Relaxed structures: In2GaP2As

In In2GaP2As, one In atom in 12 (site 4 of 4) was replaced by Cd, Hg or Pb. All runs used one cell of 36 atoms, in which the atoms and the lattice relaxed.

In2GaP2As (P3m1), relaxed in PBEsol (VASP):
{"group": "P3m1", "cell": {"a": 4.091, "c": 20.269}, "sites": [["As", "1b", "1/3", "2/3", 0.1311], ["As", "1c", "2/3", "1/3", 0.9513], ["Ga", "1c", "2/3", "1/3", 0.1703], ["Ga", "1c", "2/3", "1/3", 0.8303], ["In", "1b", "1/3", "2/3", 0.0013], ["In", "1b", "1/3", "2/3", 0.3309], ["In", "1b", "1/3", "2/3", 0.6698], ["In", "1c", "2/3", "1/3", 0.5003], ["P", "1b", "1/3", "2/3", 0.4563], ["P", "1b", "1/3", "2/3", 0.796], ["P", "1c", "2/3", "1/3", 0.2869], ["P", "1c", "2/3", "1/3", 0.6256]]}

In2GaP2As (P3m1), relaxed in r2SCAN+D3(BJ) (VASP):
{"group": "P3m1", "cell": {"a": 4.085, "c": 20.261}, "sites": [["As", "1b", "1/3", "2/3", 0.8689], ["As", "1c", "2/3", "1/3", 0.0486], ["Ga", "1c", "2/3", "1/3", 0.1693], ["Ga", "1c", "2/3", "1/3", 0.8298], ["In", "1b", "1/3", "2/3", 0.3301], ["In", "1b", "1/3", "2/3", 0.6692], ["In", "1b", "1/3", "2/3", 0.9987], ["In", "1c", "2/3", "1/3", 0.4998], ["P", "1b", "1/3", "2/3", 0.2039], ["P", "1b", "1/3", "2/3", 0.5439], ["P", "1c", "2/3", "1/3", 0.3744], ["P", "1c", "2/3", "1/3", 0.7134]]}

Cd substituting for In (site 4 of 4) in In2GaP2As (P3m1), 1 in 12, relaxed in PBEsol (VASP):
{"group": "P31m", "cell": {"a": 7.056, "c": 20.359}, "sites": [["As", "1a", 0, 0, 0.1306], ["As", "2b", "1/3", "2/3", 0.1318], ["As", "3c", 0, 0.335, 0.9504], ["Cd", "1a", 0, 0, 0.6713], ["Ga", "3c", 0, 0.3309, 0.8288], ["Ga", "3c", 0, 0.3325, 0.1712], ["In", "1a", 0, 0, 0.0014], ["In", "1a", 0, 0, 0.3326], ["In", "2b", "1/3", "2/3", 0.003], ["In", "2b", "1/3", "2/3", 0.3313], ["In", "2b", "1/3", "2/3", 0.6682], ["In", "3c", 0, 0.335, 0.5017], ["P", "1a", 0, 0, 0.4568], ["P", "1a", 0, 0, 0.796], ["P", "2b", "1/3", "2/3", 0.4555], ["P", "2b", "1/3", "2/3", 0.7949], ["P", "3c", 0, 0.3316, 0.6252], ["P", "3c", 0, 0.3325, 0.2868]]}

Hg substituting for In (site 4 of 4) in In2GaP2As (P3m1), 1 in 12, spin-polarized, relaxed in PBEsol (VASP):
{"group": "P31m", "cell": {"a": 7.057, "c": 20.361}, "sites": [["As", "1a", 0, 0, 0.1306], ["As", "2b", "1/3", "2/3", 0.1317], ["As", "3c", 0, 0.3348, 0.9505], ["Ga", "3c", 0, 0.3314, 0.8289], ["Ga", "3c", 0, 0.3326, 0.1711], ["Hg", "1a", 0, 0, 0.6723], ["In", "1a", 0, 0, 0.0014], ["In", "1a", 0, 0, 0.3324], ["In", "2b", "1/3", "2/3", 0.0029], ["In", "2b", "1/3", "2/3", 0.3313], ["In", "2b", "1/3", "2/3", 0.6683], ["In", "3c", 0, 0.3346, 0.5014], ["P", "1a", 0, 0, 0.4566], ["P", "1a", 0, 0, 0.7961], ["P", "2b", "1/3", "2/3", 0.4555], ["P", "2b", "1/3", "2/3", 0.7949], ["P", "3c", 0, 0.3305, 0.6252], ["P", "3c", 0, 0.3326, 0.2867]]}

Pb substituting for In (site 4 of 4) in In2GaP2As (P3m1), 1 in 12, spin-polarized, relaxed in PBEsol (VASP):
{"group": "P31m", "cell": {"a": 7.115, "c": 20.355}, "sites": [["As", "1a", 0, 0, 0.1304], ["As", "2b", "1/3", "2/3", 0.1319], ["As", "3c", 0, 0.3351, 0.9527], ["Ga", "3c", 0, 0.332, 0.17], ["Ga", "3c", 0, 0.3357, 0.8321], ["In", "1a", 0, 0, 0.0007], ["In", "1a", 0, 0, 0.3315], ["In", "2b", "1/3", "2/3", 0.0027], ["In", "2b", "1/3", "2/3", 0.3289], ["In", "2b", "1/3", "2/3", 0.6716], ["In", "3c", 0, 0.3367, 0.4978], ["P", "1a", 0, 0, 0.4571], ["P", "1a", 0, 0, 0.8029], ["P", "2b", "1/3", "2/3", 0.4539], ["P", "2b", "1/3", "2/3", 0.7972], ["P", "3c", 0, 0.3319, 0.2865], ["P", "3c", 0, 0.3499, 0.6229], ["Pb", "1a", 0, 0, 0.6693]]}

Pb substituting for In (site 4 of 4) in In2GaP2As (P3m1), 1 in 12, spin-polarized, relaxed in r2SCAN+D3(BJ) (VASP):
{"group": "P31m", "cell": {"a": 7.109, "c": 20.353}, "sites": [["As", "1a", 0, 0, 0.1303], ["As", "2b", "1/3", "2/3", 0.1319], ["As", "3c", 0, 0.3352, 0.9529], ["Ga", "3c", 0, 0.3319, 0.17], ["Ga", "3c", 0, 0.3356, 0.8327], ["In", "1a", 0, 0, 0.0007], ["In", "1a", 0, 0, 0.3314], ["In", "2b", "1/3", "2/3", 0.0028], ["In", "2b", "1/3", "2/3", 0.3286], ["In", "2b", "1/3", "2/3", 0.6718], ["In", "3c", 0, 0.3371, 0.4977], ["P", "1a", 0, 0, 0.4571], ["P", "1a", 0, 0, 0.8035], ["P", "2b", "1/3", "2/3", 0.4535], ["P", "2b", "1/3", "2/3", 0.7974], ["P", "3c", 0, 0.3317, 0.2862], ["P", "3c", 0, 0.3519, 0.6226], ["Pb", "1a", 0, 0, 0.6693]]}
